Relaxed structures: BaLaAl2O6

In BaLaAl2O6, one La atom in 4 was replaced by K, Sc or Nd. All runs used one cell of 40 atoms, in which the atoms and the lattice relaxed.

BaLaAl2O6 (Fm-3m), relaxed in PBEsol:
{"group": "Fm-3m", "cell": {"a": 7.658}, "sites": [["Al", "8c", 0.25, 0.25, 0.25], ["Ba", "4b", 0, 0, 0.5], ["La", "4a", 0, 0, 0], ["O", "24d", 0, 0.25, 0.25]]}

BaLaAl2O6 (Fm-3m), relaxed in r2SCAN+D3(BJ)-ATM:
{"group": "Fm-3m", "cell": {"a": 7.677}, "sites": [["Al", "8c", 0.25, 0.25, 0.25], ["Ba", "4b", 0, 0, 0.5], ["La", "4a", 0, 0, 0], ["O", "24d", 0, 0.25, 0.25]]}

BaLaAl2O6 (Fm-3m), relaxed in HSE06:
{"group": "Fm-3m", "cell": {"a": 7.676}, "sites": [["Al", "8c", 0.25, 0.25, 0.25], ["Ba", "4b", 0, 0, 0.5], ["La", "4a", 0, 0, 0], ["O", "24d", 0, 0.25, 0.25]]}

K substituting for La in BaLaAl2O6 (Fm-3m), 1 in 4, relaxed in r2SCAN:
{"group": "Pm-3m", "cell": {"a": 7.709}, "sites": [["Al", "8g", 0.2481, 0.2481, 0.2481], ["Ba", "1b", 0.5, 0.5, 0.5], ["Ba", "3d", 0, 0, 0.5], ["K", "1a", 0, 0, 0], ["La", "3c", 0, 0.5, 0.5], ["O", "12i", 0, 0.2586, 0.2586], ["O", "12j", 0.2513, 0.2513, 0.5]]}

K substituting for La in BaLaAl2O6 (Fm-3m), 1 in 4, relaxed in PBEsol:
{"group": "Pm-3m", "cell": {"a": 7.674}, "sites": [["Al", "8g", 0.2483, 0.2483, 0.2483], ["Ba", "1b", 0.5, 0.5, 0.5], ["Ba", "3d", 0, 0, 0.5], ["K", "1a", 0, 0, 0], ["La", "3c", 0, 0.5, 0.5], ["O", "12i", 0, 0.2592, 0.2592], ["O", "12j", 0.2515, 0.2515, 0.5]]}

K substituting for La in BaLaAl2O6 (Fm-3m), 1 in 4, relaxed in r2SCAN+D3(BJ)-ATM:
{"group": "Pm-3m", "cell": {"a": 7.691}, "sites": [["Al", "8g", 0.248, 0.248, 0.248], ["Ba", "1b", 0.5, 0.5, 0.5], ["Ba", "3d", 0, 0, 0.5], ["K", "1a", 0, 0, 0], ["La", "3c", 0, 0.5, 0.5], ["O", "12i", 0, 0.2585, 0.2585], ["O", "12j", 0.2513, 0.2513, 0.5]]}

K substituting for La in BaLaAl2O6 (Fm-3m), 1 in 4, relaxed in HSE06:
{"group": "Pm-3m", "cell": {"a": 7.693}, "sites": [["Al", "8g", 0.2482, 0.2482, 0.2482], ["Ba", "1b", 0.5, 0.5, 0.5], ["Ba", "3d", 0, 0, 0.5], ["K", "1a", 0, 0, 0], ["La", "3c", 0, 0.5, 0.5], ["O", "12i", 0, 0.259, 0.259], ["O", "12j", 0.2515, 0.2515, 0.5]]}

Sc substituting for La in BaLaAl2O6 (Fm-3m), 1 in 4, relaxed in r2SCAN (doubtful: the result may have an error that comes from the set-up or the analysis):
40
Lattice="0 0 -7.6673 0.0325 -7.6682 0 -7.731 0.0324 0" pbc="T T T"
Ba -3.727 -7.636 -7.661
O -5.984 -5.91 -7.661
O -1.941 -5.661 -7.661
Ba 0.001 -3.852 -7.661
La -3.834 -3.8 -7.661
O -2.1 -2.007 -7.661
O -5.728 -1.844 -7.661
Sc -7.007 -0.217 -7.661
O 0.006 -1.784 -5.949
Al -5.823 -5.735 -5.755
O -3.888 -5.699 -5.819
Al -1.905 -5.742 -5.757
O -5.796 -3.812 -5.789
Al -1.906 -1.87 -5.771
O -5.863 0.006 -5.833
O -1.989 -7.638 -5.661
O -1.911 -3.8 -5.718
Al -5.79 -1.917 -5.714
O -3.88 -1.86 -5.652
O -0.006 -5.674 -5.615
La -3.822 -7.628 -3.828
O -5.712 -5.8 -3.828
O -2.007 -5.731 -3.828
La -0.037 -3.864 -3.828
Ba -3.879 -3.811 -3.828
O -1.798 -1.959 -3.828
O -5.918 -1.927 -3.828
Ba -0.014 -0.003 -3.828
O -1.989 -7.638 -1.995
O -0.006 -5.674 -2.04
O -3.88 -1.86 -2.004
Al -5.823 -5.735 -1.901
Al -1.905 -5.742 -1.898
O -5.796 -3.812 -1.866
O -1.911 -3.8 -1.937
Al -5.79 -1.917 -1.941
Al -1.906 -1.87 -1.885
O -3.888 -5.699 -1.836
O -5.863 0.006 -1.823
O 0.006 -1.784 -1.707

Sc substituting for La in BaLaAl2O6 (Fm-3m), 1 in 4, relaxed in PBEsol (doubtful: the result may have an error that comes from the set-up or the analysis):
40
Lattice="0 0 -7.63 0.0359 -7.6442 0 -7.6967 0.0359 0" pbc="T T T"
Ba -3.709 -7.609 -7.624
O -5.996 -5.92 -7.624
O -1.914 -5.641 -7.624
La -3.818 -3.79 -7.624
Ba -0.001 -3.843 -7.624
O -2.138 -2.016 -7.624
O -5.649 -1.844 -7.624
Sc -6.989 -0.257 -7.624
O -7.687 -1.696 -5.995
O -3.868 -5.661 -5.824
O -5.769 -3.8 -5.774
O -5.816 0.004 -5.782
Al -5.794 -5.719 -5.732
Al -1.9 -5.72 -5.728
O -1.892 -3.782 -5.686
Al -5.757 -1.912 -5.682
Al -1.898 -1.859 -5.74
O -1.989 -7.61 -5.622
O -0.005 -5.646 -5.556
O -3.855 -1.842 -5.574
La -3.806 -7.594 -3.809
O -5.655 -5.782 -3.809
O -2.03 -5.716 -3.809
La -0.034 -3.867 -3.809
Ba -3.857 -3.798 -3.809
O -5.952 -1.958 -3.809
O -1.728 -1.969 -3.809
Ba -0.014 -0.002 -3.809
O -0.005 -5.646 -2.062
O -1.989 -7.61 -1.996
O -3.855 -1.842 -2.044
Al -5.794 -5.719 -1.886
Al -1.9 -5.72 -1.89
O -1.892 -3.782 -1.932
Al -5.757 -1.912 -1.936
Al -1.898 -1.859 -1.878
O -3.868 -5.661 -1.794
O -5.769 -3.8 -1.844
O -5.816 0.004 -1.836
O -7.687 -1.696 -1.623

Sc substituting for La in BaLaAl2O6 (Fm-3m), 1 in 4, relaxed in r2SCAN+D3(BJ)-ATM (doubtful: the result may have an error that comes from the set-up or the analysis):
40
Lattice="0 0 -7.6483 0.0297 -7.6519 0 -7.7108 0.0297 0" pbc="T T T"
Ba -3.723 -7.621 -7.642
O -5.967 -5.895 -7.642
O -1.936 -5.653 -7.642
La -3.827 -3.794 -7.642
Ba -0.002 -3.844 -7.642
O -2.092 -2.002 -7.642
O -5.716 -1.841 -7.642
Sc -7 -0.214 -7.642
O 0.004 -1.78 -5.933
O -3.878 -5.689 -5.803
O -5.783 -3.806 -5.774
Al -1.903 -1.866 -5.757
O -5.847 0.005 -5.817
Al -5.808 -5.724 -5.74
Al -1.901 -5.733 -5.744
O -1.907 -3.793 -5.704
Al -5.776 -1.914 -5.701
O -1.985 -7.624 -5.649
O -0.007 -5.666 -5.606
O -3.87 -1.858 -5.639
La -3.816 -7.614 -3.818
O -5.7 -5.787 -3.818
O -2.001 -5.72 -3.818
La -0.037 -3.856 -3.818
Ba -3.868 -3.805 -3.818
O -1.797 -1.954 -3.818
O -5.902 -1.924 -3.818
Ba -0.014 -0.002 -3.818
O -1.985 -7.624 -1.987
O -0.007 -5.666 -2.03
O -3.87 -1.858 -1.997
Al -5.808 -5.724 -1.896
Al -1.901 -5.733 -1.892
O -5.783 -3.806 -1.862
O -1.907 -3.793 -1.932
Al -5.776 -1.914 -1.935
Al -1.903 -1.866 -1.88
O -3.878 -5.689 -1.833
O -5.847 0.005 -1.819
O 0.004 -1.78 -1.703

Sc substituting for La in BaLaAl2O6 (Fm-3m), 1 in 4, relaxed in HSE06 (doubtful: the result may have an error that comes from the set-up or the analysis):
40
Lattice="0 0 -7.6794 0.0703 -7.6124 0 -7.7266 0.0703 0" pbc="T T T"
Ba -3.687 -7.558 -7.673
O -5.961 -5.857 -7.673
O -1.912 -5.6 -7.673
La -3.845 -3.766 -7.673
Ba 0.029 -3.839 -7.673
O -2.146 -2.006 -7.673
O -5.664 -1.816 -7.673
Sc -6.988 -0.232 -7.673
O 0.016 -1.715 -6.037
Al -5.792 -5.676 -5.774
Al -1.886 -5.678 -5.761
O -3.863 -5.627 -5.84
O -5.783 -3.757 -5.793
Al -1.894 -1.847 -5.795
O -5.844 0.029 -5.821
O -1.959 -7.571 -5.656
O -1.89 -3.753 -5.735
Al -5.769 -1.871 -5.712
O 0.018 -5.632 -5.613
O -3.862 -1.804 -5.607
La -3.805 -7.521 -3.834
O -5.677 -5.738 -3.834
O -1.988 -5.661 -3.834
La 0.029 -3.878 -3.834
Ba -3.863 -3.758 -3.834
O -1.704 -1.984 -3.834
O -5.96 -1.911 -3.834
Ba -0.019 -0.009 -3.834
O 0.018 -5.632 -2.055
O -3.862 -1.804 -2.06
O -1.959 -7.571 -2.011
Al -5.769 -1.871 -1.955
Al -5.792 -5.676 -1.894
Al -1.886 -5.678 -1.906
O -5.783 -3.757 -1.875
O -1.89 -3.753 -1.933
Al -1.894 -1.847 -1.872
O -3.863 -5.627 -1.827
O -5.844 0.029 -1.847
O 0.016 -1.715 -1.63
